Relaxed structures: LiPdGa2

In LiPdGa2, every Ga atom was replaced by Al, In or Sn. Each began in the structure of LiPdGa2, and the atoms and the lattice relaxed within its symmetry.

LiPdGa2 (Fm-3m), relaxed in WC (SIESTA):
{"group": "Fm-3m", "cell": {"a": 6.123}, "sites": [["Ga", "8c", 0.25, 0.25, 0.25], ["Li", "4b", 0, 0, 0.5], ["Pd", "4a", 0, 0, 0]]}

LiPdIn2 (Fm-3m), relaxed in WC (SIESTA):
{"group": "Fm-3m", "cell": {"a": 6.567}, "sites": [["In", "8c", 0.25, 0.25, 0.25], ["Li", "4b", 0, 0, 0.5], ["Pd", "4a", 0, 0, 0]]}

LiPdSn2 (Fm-3m), unstable to distortion according to a learned potential, relaxed in LDA (VASP):
{"group": "Fm-3m", "cell": {"a": 6.614}, "sites": [["Li", "4b", 0, 0, 0.5], ["Pd", "4a", 0, 0, 0], ["Sn", "8c", 0.25, 0.25, 0.25]]}

LiPdSn2 (Fm-3m), unstable to distortion according to a learned potential, relaxed in r2SCAN (GPAW):
{"group": "Fm-3m", "cell": {"a": 6.736}, "sites": [["Li", "4b", 0, 0, 0.5], ["Pd", "4a", 0, 0, 0], ["Sn", "8c", 0.25, 0.25, 0.25]]}

LiPdSn2 (Fm-3m), unstable to distortion according to a learned potential, relaxed in WC (SIESTA):
{"group": "Fm-3m", "cell": {"a": 6.725}, "sites": [["Li", "4b", 0, 0, 0.5], ["Pd", "4a", 0, 0, 0], ["Sn", "8c", 0.25, 0.25, 0.25]]}

LiPdSn2 (Fm-3m), held on the lattice of LiPdGa2, relaxed in PBEsol (GPAW):
{"group": "Fm-3m", "cell": {"a": 6.094}, "sites": [["Li", "4b", 0, 0, 0.5], ["Pd", "4a", 0, 0, 0], ["Sn", "8c", 0.25, 0.25, 0.25]]}

LiPdSn2 (Fm-3m), held on the lattice of LiPdGa2, relaxed in LDA (VASP):
{"group": "Fm-3m", "cell": {"a": 6.015}, "sites": [["Li", "4b", 0, 0, 0.5], ["Pd", "4a", 0, 0, 0], ["Sn", "8c", 0.25, 0.25, 0.25]]}

LiPdSn2 (Fm-3m), held on the lattice of LiPdGa2, relaxed in WC (SIESTA):
{"group": "Fm-3m", "cell": {"a": 6.123}, "sites": [["Li", "4b", 0, 0, 0.5], ["Pd", "4a", 0, 0, 0], ["Sn", "8c", 0.25, 0.25, 0.25]]}
